Computed properties of Rh2GeSb (Pmc21)

The starting structure is a calculated one from the Open Quantum Materials Database.

We optimised the atoms and lattice with plane-wave r2SCAN in our DFT code, keeping the symmetry. For comparison we relaxed it with PBEsol (our DFT code) and the machine-learned potential PET-OMAD-S.

Computing times, on virtual CPUs of a shared AMD EPYC server
Method | k-points | One run
r2SCAN (our DFT code) | 10×6×6 | 2.6 min on 1 CPU
PBEsol (our DFT code) | 10×6×6 | 1.8 min on 1 CPU
TPSS (VASP) | 10×6×6 | not given
HSE06 (our DFT code) | 8×5×5 | 1.9 min on 4 CPUs
HISS+SOC (our DFT code) | 8×5×5 | 5.9 min on 16 CPUs
PET-OMAD-S | n/a | under 1 s on 1 CPU
One run is the wall time to compute the 8-atom cell from scratch, at fixed geometry with those k-points, plus any analysis of its bands, orbitals and charges, which differs between methods.

The resistivity is only the part that phonons cause in a perfect, ordered crystal, by the Boltzmann equation with harmonic phonons and no thermal expansion. In tests, half of 74 compounds measured 1.1 to 2 times r2SCAN's value, or 1.2 to 2.1 times PBEsol's, in part from their defects. A quarter measured more, carbides often several times as much, and a few about a third less than was computed. The mean over directions is the inverse of the mean conductivity, and is near a polycrystal's value.

The crystal is orthorhombic (Pmc21). Its primitive cell in POSCAR format:
Rh2GeSb
1.0
3.7058 0 0
0 6.4474 0
0 0 5.7003
Ge Rh Sb
2 4 2
Direct
0 0.3474 0.2859
0 0.6526 0.7859
0 0.0697 0.0022
0 0.9303 0.5022
0.5 0.4626 0.9921
0.5 0.5374 0.4921
0.5 0.1654 0.6807
0.5 0.8346 0.1807

Property | Method and value
Formation energy (eV/atom) | r2SCAN gives −0.554, PBEsol gives −0.553, PET-OMAD-S gives −0.530
Volume per atom (Å³) | r2SCAN gives 17.02, PBEsol gives 16.71, PET-OMAD-S gives 16.70
Resistivity from phonons at 300 K (mean over directions), in μΩ cm | r2SCAN gives 22.6, PBEsol gives 22.8
Bulk modulus (GPa) | PBEsol gives 162, PET-OMAD-S gives 149

It has no band gap in r2SCAN. It has none in HSE06 or HISS+SOC either.

At 0 K, r2SCAN finds no imaginary vibration in a supercell of 128 atoms.